Relaxed structures: PtSn

In PtSn, every Sn atom was replaced by Ge or Sb. Each began in the structure of PtSn, and the atoms and the lattice relaxed within its symmetry.

PtSn (P63/mmc), relaxed in PBEsol+SOC (VASP):
{"group": "P6_3/mmc", "cell": {"a": 4.124, "c": 5.431}, "sites": [["Pt", "2a", 0, 0, 0], ["Sn", "2c", "1/3", "2/3", 0.25]]}

PtGe (P63/mmc), relaxed in PBEsol+SOC (VASP):
{"group": "P6_3/mmc", "cell": {"a": 3.822, "c": 5.351}, "sites": [["Ge", "2c", "1/3", "2/3", 0.25], ["Pt", "2a", 0, 0, 0]]}

PtGe (P63/mmc), relaxed in LDA (SIESTA):
{"group": "P6_3/mmc", "cell": {"a": 3.811, "c": 5.339}, "sites": [["Ge", "2c", "1/3", "2/3", 0.25], ["Pt", "2a", 0, 0, 0]]}

PtSb (P63/mmc), relaxed in PBEsol+SOC (VASP):
{"group": "P6_3/mmc", "cell": {"a": 4.17, "c": 5.461}, "sites": [["Pt", "2a", 0, 0, 0], ["Sb", "2c", "1/3", "2/3", 0.25]]}

PtSb (P63/mmc), relaxed in LDA (SIESTA):
{"group": "P6_3/mmc", "cell": {"a": 4.174, "c": 5.425}, "sites": [["Pt", "2a", 0, 0, 0], ["Sb", "2c", "1/3", "2/3", 0.25]]}

PtGe (P63/mmc), held on the lattice of PtSn, relaxed in PBEsol (our DFT code):
{"group": "P6_3/mmc", "cell": {"a": 4.123, "c": 5.442}, "sites": [["Ge", "2c", "1/3", "2/3", 0.25], ["Pt", "2a", 0, 0, 0]]}

PtGe (P63/mmc), held on the lattice of PtSn, relaxed in PBEsol+SOC (VASP):
{"group": "P6_3/mmc", "cell": {"a": 4.124, "c": 5.432}, "sites": [["Ge", "2c", "1/3", "2/3", 0.25], ["Pt", "2a", 0, 0, 0]]}

PtGe (P63/mmc), held on the lattice of PtSn, relaxed in r2SCAN (our DFT code):
{"group": "P6_3/mmc", "cell": {"a": 4.137, "c": 5.478}, "sites": [["Ge", "2c", "1/3", "2/3", 0.25], ["Pt", "2a", 0, 0, 0]]}

PtGe (P63/mmc), held on the lattice of PtSn, relaxed in LDA (SIESTA):
{"group": "P6_3/mmc", "cell": {"a": 4.116, "c": 5.401}, "sites": [["Ge", "2c", "1/3", "2/3", 0.25], ["Pt", "2a", 0, 0, 0]]}
